Relaxed structures: LuSc3S4F4

Biaxial strain was applied to LuSc3S4F4 in the (110) plane. Positive strain is tensile. Indices refer to the conventional cell of the ordered crystal (I4mm). On the tetragonal axes of the simpler crystal in which Lu and Sc aren't told apart, (110) is of the type {100}. The atoms and the rest of the lattice relaxed, so that the only stress is the imposed one.

LuSc3S4F4 (I4mm), relaxed in r2SCAN (our DFT code):
{"group": "I4mm", "cell": {"a": 5.063, "c": 13.257}, "sites": [["F", "8c", 0.248, 0.248, 0.2492], ["Lu", "2a", 0, 0, 0.8612], ["S", "2a", 0, 0, 0.0722], ["S", "2a", 0, 0, 0.5702], ["S", "4b", 0, 0.5, 0.4313], ["Sc", "2a", 0, 0, 0.3631], ["Sc", "4b", 0, 0.5, 0.1369]]}

LuSc3S4F4 (I4mm), relaxed in LDA (VASP):
{"group": "I4mm", "cell": {"a": 4.964, "c": 13.041}, "sites": [["F", "8c", 0.2475, 0.2475, 0.2489], ["Lu", "2a", 0, 0, 0.8612], ["S", "2a", 0, 0, 0.0706], ["S", "2a", 0, 0, 0.5684], ["S", "4b", 0, 0.5, 0.4331], ["Sc", "2a", 0, 0, 0.3624], ["Sc", "4b", 0, 0.5, 0.1378]]}

LuSc3S4F4 (I4mm), relaxed in OFR2 (VASP):
{"group": "I4mm", "cell": {"a": 5.03, "c": 13.179}, "sites": [["F", "8c", 0.2478, 0.2478, 0.2491], ["Lu", "2a", 0, 0, 0.8617], ["S", "2a", 0, 0, 0.0716], ["S", "2a", 0, 0, 0.5696], ["S", "4b", 0, 0.5, 0.4319], ["Sc", "2a", 0, 0, 0.3632], ["Sc", "4b", 0, 0.5, 0.1368]]}

LuSc3S4F4 (I4mm), relaxed in r2SCAN+SOC (our DFT code):
{"group": "I4mm", "cell": {"a": 5.061, "c": 13.257}, "sites": [["F", "8c", 0.248, 0.248, 0.2492], ["Lu", "2a", 0, 0, 0.8612], ["S", "2a", 0, 0, 0.0722], ["S", "2a", 0, 0, 0.5702], ["S", "4b", 0, 0.5, 0.4313], ["Sc", "2a", 0, 0, 0.363], ["Sc", "4b", 0, 0.5, 0.1369]]}

LuSc3S4F4 (I4mm), relaxed in HISS+SOC (our DFT code):
{"group": "I4mm", "cell": {"a": 5.052, "c": 13.217}, "sites": [["F", "8c", 0.2475, 0.2475, 0.2491], ["Lu", "2a", 0, 0, 0.8619], ["S", "2a", 0, 0, 0.0726], ["S", "2a", 0, 0, 0.5703], ["S", "4b", 0, 0.5, 0.4315], ["Sc", "2a", 0, 0, 0.3637], ["Sc", "4b", 0, 0.5, 0.136]]}

LuSc3S4F4 (I4mm), +0.75% biaxial strain in the (110) plane, relaxed in r2SCAN (our DFT code):
{"group": "Fmm2", "cell": {"a": 7.111, "b": 7.214, "c": 13.359}, "sites": [["F", "8c", 0, 0.2498, 0.2518], ["F", "8d", 0.2459, 0, 0.7498], ["Lu", "4a", 0, 0, 0.1391], ["S", "4a", 0, 0, 0.4295], ["S", "4a", 0, 0, 0.9276], ["S", "8b", 0.25, 0.25, 0.0689], ["Sc", "4a", 0, 0, 0.637], ["Sc", "8b", 0.25, 0.25, 0.3629]]}

LuSc3S4F4 (I4mm), +0.75% biaxial strain in the (110) plane, relaxed in PBEsol (our DFT code):
{"group": "Fmm2", "cell": {"a": 7.042, "b": 7.143, "c": 13.263}, "sites": [["F", "8c", 0, 0.2499, 0.7519], ["F", "8d", 0.2458, 0, 0.7501], ["Lu", "4a", 0, 0, 0.1386], ["S", "4a", 0, 0, 0.4314], ["S", "4a", 0, 0, 0.9293], ["S", "8b", 0.25, 0.25, 0.067], ["Sc", "4a", 0, 0, 0.6367], ["Sc", "8b", 0.25, 0.25, 0.363]]}

LuSc3S4F4 (I4mm), +0.75% biaxial strain in the (110) plane, relaxed in r2SCAN+SOC (our DFT code):
{"group": "Fmm2", "cell": {"a": 7.109, "b": 7.211, "c": 13.357}, "sites": [["F", "8c", 0, 0.2498, 0.2518], ["F", "8d", 0.246, 0, 0.7498], ["Lu", "4a", 0, 0, 0.1391], ["S", "4a", 0, 0, 0.4295], ["S", "4a", 0, 0, 0.9277], ["S", "8b", 0.25, 0.25, 0.0689], ["Sc", "4a", 0, 0, 0.637], ["Sc", "8b", 0.25, 0.25, 0.3629]]}

LuSc3S4F4 (I4mm), +0.75% biaxial strain in the (110) plane, relaxed in HSE06 (our DFT code):
{"group": "Fmm2", "cell": {"a": 7.106, "b": 7.212, "c": 13.349}, "sites": [["F", "8c", 0, 0.2491, 0.2523], ["F", "8d", 0.2444, 0, 0.7495], ["Lu", "4a", 0, 0, 0.1388], ["S", "4a", 0, 0, 0.4302], ["S", "4a", 0, 0, 0.9279], ["S", "8b", 0.25, 0.25, 0.0679], ["Sc", "4a", 0, 0, 0.6361], ["Sc", "8b", 0.25, 0.25, 0.3638]]}

LuSc3S4F4 (I4mm), +0.75% biaxial strain in the (110) plane, relaxed in HISS+SOC (our DFT code):
{"group": "Fmm2", "cell": {"a": 7.094, "b": 7.198, "c": 13.316}, "sites": [["F", "8c", 0, 0.2496, 0.2522], ["F", "8d", 0.2447, 0, 0.7496], ["Lu", "4a", 0, 0, 0.1384], ["S", "4a", 0, 0, 0.4295], ["S", "4a", 0, 0, 0.9273], ["S", "8b", 0.25, 0.25, 0.0687], ["Sc", "4a", 0, 0, 0.6363], ["Sc", "8b", 0.25, 0.25, 0.3638]]}

LuSc3S4F4 (I4mm), +1.5% biaxial strain in the (110) plane, relaxed in r2SCAN (our DFT code):
{"group": "Fmm2", "cell": {"a": 7.063, "b": 7.267, "c": 13.459}, "sites": [["F", "8c", 0, 0.2471, 0.253], ["F", "8d", 0.2433, 0, 0.7486], ["Lu", "4a", 0, 0, 0.1395], ["S", "4a", 0, 0, 0.4293], ["S", "4a", 0, 0, 0.9275], ["S", "8b", 0.25, 0.25, 0.0691], ["Sc", "4a", 0, 0, 0.6367], ["Sc", "8b", 0.25, 0.25, 0.3628]]}

LuSc3S4F4 (I4mm), +1.5% biaxial strain in the (110) plane, relaxed in PBEsol (our DFT code):
{"group": "Fmm2", "cell": {"a": 6.996, "b": 7.196, "c": 13.362}, "sites": [["F", "8c", 0, 0.2475, 0.2529], ["F", "8d", 0.2433, 0, 0.749], ["Lu", "4a", 0, 0, 0.1389], ["S", "4a", 0, 0, 0.4312], ["S", "4a", 0, 0, 0.9293], ["S", "8b", 0.25, 0.25, 0.0672], ["Sc", "4a", 0, 0, 0.6365], ["Sc", "8b", 0.25, 0.25, 0.3629]]}

LuSc3S4F4 (I4mm), +1.5% biaxial strain in the (110) plane, relaxed in r2SCAN+SOC (our DFT code):
{"group": "Fmm2", "cell": {"a": 7.062, "b": 7.265, "c": 13.456}, "sites": [["F", "8c", 0, 0.2471, 0.253], ["F", "8d", 0.2434, 0, 0.7486], ["Lu", "4a", 0, 0, 0.1395], ["S", "4a", 0, 0, 0.4293], ["S", "4a", 0, 0, 0.9275], ["S", "8b", 0.25, 0.25, 0.0692], ["Sc", "4a", 0, 0, 0.6367], ["Sc", "8b", 0.25, 0.25, 0.3628]]}

LuSc3S4F4 (I4mm), +1.5% biaxial strain in the (110) plane, relaxed in HSE06 (our DFT code):
{"group": "Fmm2", "cell": {"a": 7.055, "b": 7.266, "c": 13.448}, "sites": [["F", "8c", 0, 0.245, 0.254], ["F", "8d", 0.2405, 0, 0.7478], ["Lu", "4a", 0, 0, 0.1392], ["S", "4a", 0, 0, 0.43], ["S", "4a", 0, 0, 0.9278], ["S", "8b", 0.25, 0.25, 0.0681], ["Sc", "4a", 0, 0, 0.6355], ["Sc", "8b", 0.25, 0.25, 0.3638]]}

LuSc3S4F4 (I4mm), +1.5% biaxial strain in the (110) plane, relaxed in HISS+SOC (our DFT code):
{"group": "Fmm2", "cell": {"a": 7.045, "b": 7.251, "c": 13.415}, "sites": [["F", "8c", 0, 0.246, 0.2537], ["F", "8d", 0.2413, 0, 0.7481], ["Lu", "4a", 0, 0, 0.1388], ["S", "4a", 0, 0, 0.4292], ["S", "4a", 0, 0, 0.9272], ["S", "8b", 0.25, 0.25, 0.0689], ["Sc", "4a", 0, 0, 0.6358], ["Sc", "8b", 0.25, 0.25, 0.3638]]}

LuSc3S4F4 (I4mm), +2.25% biaxial strain in the (110) plane, relaxed in r2SCAN (our DFT code):
{"group": "Fmm2", "cell": {"a": 7.018, "b": 7.321, "c": 13.558}, "sites": [["F", "8c", 0, 0.2436, 0.2545], ["F", "8d", 0.24, 0, 0.7471], ["Lu", "4a", 0, 0, 0.1401], ["S", "4a", 0, 0, 0.4291], ["S", "4a", 0, 0, 0.9273], ["S", "8b", 0.25, 0.25, 0.0694], ["Sc", "4a", 0, 0, 0.6359], ["Sc", "8b", 0.25, 0.25, 0.3627]]}

LuSc3S4F4 (I4mm), +2.25% biaxial strain in the (110) plane, relaxed in PBEsol (our DFT code):
{"group": "Fmm2", "cell": {"a": 6.952, "b": 7.249, "c": 13.461}, "sites": [["F", "8c", 0, 0.2438, 0.2544], ["F", "8d", 0.2399, 0, 0.7476], ["Lu", "4a", 0, 0, 0.1393], ["S", "4a", 0, 0, 0.4311], ["S", "4a", 0, 0, 0.9292], ["S", "8b", 0.25, 0.25, 0.0674], ["Sc", "4a", 0, 0, 0.6357], ["Sc", "8b", 0.25, 0.25, 0.3629]]}

LuSc3S4F4 (I4mm), +2.25% biaxial strain in the (110) plane, relaxed in LDA (VASP):
{"group": "Fmm2", "cell": {"a": 6.889, "b": 7.177, "c": 13.336}, "sites": [["F", "8c", 0, 0.2468, 0.2533], ["F", "8d", 0.2422, 0, 0.7489], ["Lu", "4a", 0, 0, 0.1395], ["S", "4a", 0, 0, 0.431], ["S", "4a", 0, 0, 0.9292], ["S", "8b", 0.25, 0.25, 0.0673], ["Sc", "4a", 0, 0, 0.6373], ["Sc", "8b", 0.25, 0.25, 0.362]]}

LuSc3S4F4 (I4mm), +2.25% biaxial strain in the (110) plane, relaxed in OFR2 (VASP):
{"group": "Fmm2", "cell": {"a": 6.974, "b": 7.273, "c": 13.476}, "sites": [["F", "8c", 0, 0.2447, 0.2541], ["F", "8d", 0.2407, 0, 0.7478], ["Lu", "4a", 0, 0, 0.1393], ["S", "4a", 0, 0, 0.4298], ["S", "4a", 0, 0, 0.9281], ["S", "8b", 0.25, 0.25, 0.0686], ["Sc", "4a", 0, 0, 0.636], ["Sc", "8b", 0.25, 0.25, 0.3629]]}

LuSc3S4F4 (I4mm), +2.25% biaxial strain in the (110) plane, relaxed in r2SCAN+SOC (our DFT code):
{"group": "Fmm2", "cell": {"a": 7.016, "b": 7.319, "c": 13.556}, "sites": [["F", "8c", 0, 0.2436, 0.2545], ["F", "8d", 0.2401, 0, 0.7471], ["Lu", "4a", 0, 0, 0.1401], ["S", "4a", 0, 0, 0.4291], ["S", "4a", 0, 0, 0.9273], ["S", "8b", 0.25, 0.25, 0.0695], ["Sc", "4a", 0, 0, 0.636], ["Sc", "8b", 0.25, 0.25, 0.3627]]}

LuSc3S4F4 (I4mm), +2.25% biaxial strain in the (110) plane, relaxed in HSE06 (our DFT code):
{"group": "Fmm2", "cell": {"a": 7.005, "b": 7.319, "c": 13.547}, "sites": [["F", "8c", 0, 0.2398, 0.2563], ["F", "8d", 0.2356, 0, 0.7458], ["Lu", "4a", 0, 0, 0.1399], ["S", "4a", 0, 0, 0.43], ["S", "4a", 0, 0, 0.9277], ["S", "8b", 0.25, 0.25, 0.0682], ["Sc", "4a", 0, 0, 0.634], ["Sc", "8b", 0.25, 0.25, 0.3639]]}

LuSc3S4F4 (I4mm), +2.25% biaxial strain in the (110) plane, relaxed in HISS+SOC (our DFT code):
{"group": "Fmm2", "cell": {"a": 6.997, "b": 7.305, "c": 13.514}, "sites": [["F", "8c", 0, 0.2415, 0.2557], ["F", "8d", 0.2371, 0, 0.7463], ["Lu", "4a", 0, 0, 0.1395], ["S", "4a", 0, 0, 0.4291], ["S", "4a", 0, 0, 0.927], ["S", "8b", 0.25, 0.25, 0.0691], ["Sc", "4a", 0, 0, 0.6345], ["Sc", "8b", 0.25, 0.25, 0.3638]]}

LuSc3S4F4 (I4mm), +2.25% biaxial strain in the (110) plane, other dimensions held, relaxed in r2SCAN (our DFT code):
{"group": "Fmm2", "cell": {"a": 7.16, "b": 7.321, "c": 13.558}, "sites": [["F", "8c", 0, 0.2467, 0.2529], ["F", "8d", 0.2435, 0, 0.7484], ["Lu", "4a", 0, 0, 0.1399], ["S", "4a", 0, 0, 0.4289], ["S", "4a", 0, 0, 0.927], ["S", "8b", 0.25, 0.25, 0.0696], ["Sc", "4a", 0, 0, 0.6366], ["Sc", "8b", 0.25, 0.25, 0.3629]]}

LuSc3S4F4 (I4mm), +2.25% biaxial strain in the (110) plane, other dimensions held, relaxed in PBEsol (our DFT code):
{"group": "Fmm2", "cell": {"a": 7.09, "b": 7.249, "c": 13.461}, "sites": [["F", "8c", 0, 0.2469, 0.253], ["F", "8d", 0.2432, 0, 0.7487], ["Lu", "4a", 0, 0, 0.1392], ["S", "4a", 0, 0, 0.4308], ["S", "4a", 0, 0, 0.9288], ["S", "8b", 0.25, 0.25, 0.0677], ["Sc", "4a", 0, 0, 0.6365], ["Sc", "8b", 0.25, 0.25, 0.363]]}

LuSc3S4F4 (I4mm), +2.25% biaxial strain in the (110) plane, other dimensions held, relaxed in r2SCAN+SOC (our DFT code):
{"group": "Fmm2", "cell": {"a": 7.158, "b": 7.319, "c": 13.556}, "sites": [["F", "8c", 0, 0.2467, 0.2529], ["F", "8d", 0.2435, 0, 0.7484], ["Lu", "4a", 0, 0, 0.1399], ["S", "4a", 0, 0, 0.4289], ["S", "4a", 0, 0, 0.927], ["S", "8b", 0.25, 0.25, 0.0697], ["Sc", "4a", 0, 0, 0.6367], ["Sc", "8b", 0.25, 0.25, 0.3628]]}

LuSc3S4F4 (I4mm), +2.25% biaxial strain in the (110) plane, other dimensions held, relaxed in HSE06 (our DFT code):
{"group": "Fmm2", "cell": {"a": 7.158, "b": 7.319, "c": 13.547}, "sites": [["F", "8c", 0, 0.2442, 0.254], ["F", "8d", 0.2402, 0, 0.7476], ["Lu", "4a", 0, 0, 0.1395], ["S", "4a", 0, 0, 0.4297], ["S", "4a", 0, 0, 0.9273], ["S", "8b", 0.25, 0.25, 0.0685], ["Sc", "4a", 0, 0, 0.6354], ["Sc", "8b", 0.25, 0.25, 0.364]]}

LuSc3S4F4 (I4mm), +2.25% biaxial strain in the (110) plane, other dimensions held, relaxed in HISS+SOC (our DFT code):
{"group": "Fmm2", "cell": {"a": 7.144, "b": 7.305, "c": 13.514}, "sites": [["F", "8c", 0, 0.2453, 0.2536], ["F", "8d", 0.2411, 0, 0.7479], ["Lu", "4a", 0, 0, 0.1391], ["S", "4a", 0, 0, 0.4288], ["S", "4a", 0, 0, 0.9267], ["S", "8b", 0.25, 0.25, 0.0693], ["Sc", "4a", 0, 0, 0.6358], ["Sc", "8b", 0.25, 0.25, 0.364]]}
